Relaxed structures: PtCu2Al2

The outermost plane of Cu on both faces of a (001) film of PtCu2Al2 was replaced by Co, Ni or Ag. The film has 15 atoms in its cell. They relaxed, at the in-plane lattice that an earlier step gave it.

A (001) film of PtCu2Al2, about 13 Å thick ({110} on the underlying tetragonal axes), relaxed in PBE:
15
Lattice="3.8139 0 0 -1.907 4.0328 0 0 0 25.4942" pbc="T T F"
Cu 1.907 3.175 6.836
Al 0 1.716 7.403
Pt 1.907 0.302 8.161
Al 1.907 2.709 9.288
Cu 0 1.083 10.084
Cu 0 3.453 10.932
Al 1.907 1.828 11.842
Pt 0 0.297 12.747
Al 0 2.799 13.652
Cu 1.907 1.174 14.562
Cu 1.907 3.544 15.41
Al 0 1.917 16.206
Pt 1.907 0.291 17.333
Al 1.907 2.911 18.091
Cu 0 1.451 18.658

A (001) film of PtCu2Al2, about 13 Å thick ({110} on the underlying tetragonal axes), with Co for the outermost Cu, spin-polarized, relaxed in PBE:
15
Lattice="3.8139 0 0 -1.907 4.0328 0 0 0 24.8228" pbc="T T F"
Co 1.907 3.09 6.558
Al 0 1.614 6.931
Pt 1.907 0.234 7.904
Al 1.907 2.638 8.873
Cu 0 1.029 9.766
Cu 0 3.419 10.586
Al 1.907 1.815 11.489
Pt 0 0.297 12.411
Al 0 2.811 13.334
Cu 1.907 1.207 14.237
Cu 1.907 3.597 15.057
Al 0 1.988 15.95
Pt 1.907 0.36 16.919
Al 1.907 3.012 17.891
Co 0 1.536 18.265

A (001) film of PtCu2Al2, about 13 Å thick ({110} on the underlying tetragonal axes), with Ni for the outermost Cu, relaxed in PBE:
15
Lattice="3.8139 0 0 -1.907 4.0328 0 0 0 24.8228" pbc="T T F"
Ni 1.907 3.031 6.588
Al 0 1.577 6.935
Pt 1.907 0.229 7.904
Al 1.907 2.647 8.893
Cu 0 1.04 9.764
Cu 0 3.425 10.59
Al 1.907 1.815 11.501
Pt 0 0.297 12.411
Al 0 2.811 13.322
Cu 1.907 1.201 14.232
Cu 1.907 3.586 15.059
Al 0 1.98 15.93
Pt 1.907 0.364 16.919
Al 1.907 3.049 17.888
Ni 0 1.595 18.235

A (001) film of PtCu2Al2, about 13 Å thick ({110} on the underlying tetragonal axes), with Ag for the outermost Cu, relaxed in PBE:
15
Lattice="3.8139 0 0 -1.907 4.0328 0 0 0 24.8228" pbc="T T F"
Ag 1.907 3.163 6.062
Al 0 1.649 7.111
Pt 1.907 0.186 7.911
Al 1.907 2.665 8.911
Cu 0 1.062 9.743
Cu 0 3.424 10.622
Al 1.907 1.822 11.507
Pt 0 0.297 12.411
Al 0 2.805 13.316
Cu 1.907 1.202 14.201
Cu 1.907 3.565 15.079
Al 0 1.961 15.911
Pt 1.907 0.407 16.912
Al 1.907 2.977 17.712
Ag 0 1.463 18.761
